Relaxed structures: Hf6MnZn5

One point defect at a time was put into Hf6MnZn5: Hf-on-Zn antisite (next to 8 Hf); Zn vacancy (next to 8 Hf, 2 Mn and 4 Zn); Hf vacancy (next to 6 Hf, 1 Mn and 7 Zn). The perfect cell has 24 atoms. Its lattice was held, and the atoms relaxed.

Hf6MnZn5 (Immm), relaxed in PBEsol:
{"group": "Immm", "cell": {"a": 4.582, "b": 6.499, "c": 13.665}, "sites": [["Hf", "4g", 0, 0.2397, 0], ["Hf", "8l", 0, 0.257, 0.3386], ["Mn", "2b", 0, 0.5, 0.5], ["Zn", "2c", 0, 0, 0.5], ["Zn", "4i", 0, 0, 0.173], ["Zn", "4j", 0, 0.5, 0.1668]]}

A neutral Hf-on-Zn antisite (next to 8 Hf) in Hf6MnZn5 (Immm), 24-atom cell, spin-polarized, relaxed in PBEsol:
{"group": "C2/m", "cell": {"a": 7.952, "b": 13.665, "c": 7.952, "beta": 109.62}, "sites": [["Hf", "2c", 0, 0, 0.5], ["Hf", "4i", 0.1127, 0.5, 0.3782], ["Hf", "4i", 0.1228, 0, 0.8877], ["Hf", "8j", 0.128, 0.3372, 0.873], ["Hf", "8j", 0.1312, 0.1638, 0.3677], ["Mn", "4i", 0.2473, 0.5, 0.753], ["Zn", "2b", 0, 0.5, 0], ["Zn", "4g", 0, 0.1726, 0], ["Zn", "4h", 0, 0.3263, 0.5], ["Zn", "8j", 0.2439, 0.1624, 0.7445]]}

A neutral Zn vacancy (next to 8 Hf, 2 Mn and 4 Zn) in Hf6MnZn5 (Immm), 24-atom cell, relaxed in PBEsol:
23
Lattice="-2.2912 -3.2494 -6.8323 2.2912 3.2494 -6.8323 4.5825 -6.4987 0" pbc="T T T"
Zn 2.291 -3.249 -13.646
Hf 2.193 -4.971 -11.462
Hf 2.389 -1.527 -11.462
Zn 0 0 -11.284
Zn 2.291 -3.249 -9.217
Zn 2.306 -6.492 -9.091
Zn 2.277 -0.007 -9.091
Hf 4.574 -4.813 -9.027
Hf 0.008 -1.686 -9.027
Mn -0.023 -3.265 -6.872
Mn 4.605 -3.234 -6.872
Hf 2.284 -8.196 -6.826
Hf 2.287 -4.751 -6.789
Hf 2.296 -1.748 -6.789
Zn 0 0 -6.796
Hf 2.299 1.698 -6.826
Zn 2.299 -6.537 -4.564
Hf 4.482 -4.764 -4.619
Hf 0.1 -1.735 -4.619
Zn 2.284 0.038 -4.564
Zn 0 0 -2.361
Hf 2.283 -4.86 -2.269
Hf 2.299 -1.638 -2.269

A neutral Zn vacancy (next to 8 Hf, 2 Mn and 4 Zn) in Hf6MnZn5 (Immm), 24-atom cell, relaxed in r2SCAN:
23
Lattice="-2.3071 -3.269 -6.8871 2.3071 3.269 -6.8871 4.6142 -6.538 0" pbc="T T T"
Zn 2.307 -3.269 -13.758
Hf 2.212 -4.995 -11.548
Hf 2.402 -1.543 -11.548
Zn 0 0 -11.408
Zn 2.307 -3.269 -9.264
Zn 2.309 -6.531 -9.17
Zn 2.306 -0.007 -9.17
Hf 4.606 -4.852 -9.116
Hf 0.008 -1.686 -9.116
Hf 2.302 -8.235 -6.882
Mn -0.023 -3.281 -6.926
Mn 4.637 -3.257 -6.926
Zn 0 0 -6.856
Hf 2.312 1.697 -6.882
Hf 2.305 -4.781 -6.839
Hf 2.309 -1.757 -6.839
Zn 2.314 -6.566 -4.602
Hf 4.518 -4.801 -4.65
Hf 0.096 -1.737 -4.65
Zn 2.3 0.028 -4.602
Zn 0 0 -2.352
Hf 2.299 -4.892 -2.285
Hf 2.315 -1.646 -2.285

A neutral Hf vacancy (next to 6 Hf, 1 Mn and 7 Zn) in Hf6MnZn5 (Immm), 24-atom cell, relaxed in PBEsol:
23
Lattice="-2.2912 -3.2494 -6.8323 2.2912 3.2494 -6.8323 4.5825 -6.4987 0" pbc="T T T"
Hf 2.306 -4.889 -11.663
Zn 4.554 -6.451 -11.377
Hf 2.298 -1.584 -11.425
Zn 1.991 -3.501 -9.22
Zn 1.984 -6.248 -9.124
Hf 0.033 -1.564 -9.051
Zn 2.583 0.178 -9.114
Hf 4.59 -4.857 -9.038
Hf 2.276 -8.22 -7.009
Hf 2.272 -1.683 -6.87
Zn 4.518 -6.432 -6.777
Mn 4.624 -3.367 -6.794
Mn -0.031 -3.202 -6.797
Hf 2.312 -4.721 -6.744
Hf 2.266 1.64 -6.749
Hf -0.019 -1.721 -4.721
Zn 2.32 -6.568 -4.622
Hf 4.577 -4.835 -4.452
Zn 2.282 -0.174 -4.325
Zn 2.315 -3.068 -4.19
Zn 0.367 -0.298 -2.336
Hf 2.252 -5.079 -2.203
Zn 2.321 -3.011 -0.337

A neutral Hf vacancy (next to 6 Hf, 1 Mn and 7 Zn) in Hf6MnZn5 (Immm), 24-atom cell, relaxed in r2SCAN:
23
Lattice="-2.3071 -3.269 -6.8871 2.3071 3.269 -6.8871 4.6142 -6.538 0" pbc="T T T"
Hf 2.325 -4.923 -11.701
Zn 4.601 -6.498 -11.488
Hf 2.313 -1.598 -11.514
Zn 2.047 -3.488 -9.27
Zn 1.993 -6.303 -9.199
Zn 2.58 0.16 -9.185
Hf 4.612 -4.903 -9.117
Hf 0.024 -1.599 -9.127
Hf 2.296 -8.244 -7.043
Mn 4.644 -3.358 -6.859
Hf 2.3 -1.698 -6.917
Zn 4.575 -6.484 -6.838
Hf 2.312 -4.775 -6.816
Mn -0.026 -3.213 -6.821
Hf 2.306 1.665 -6.832
Hf -0.011 -1.721 -4.734
Zn 2.34 -6.6 -4.647
Hf 4.617 -4.861 -4.515
Zn 2.301 -0.157 -4.394
Zn 2.329 -3.123 -4.29
Zn 0.29 -0.242 -2.352
Hf 2.275 -5.094 -2.231
Zn 2.329 -3.08 -0.291
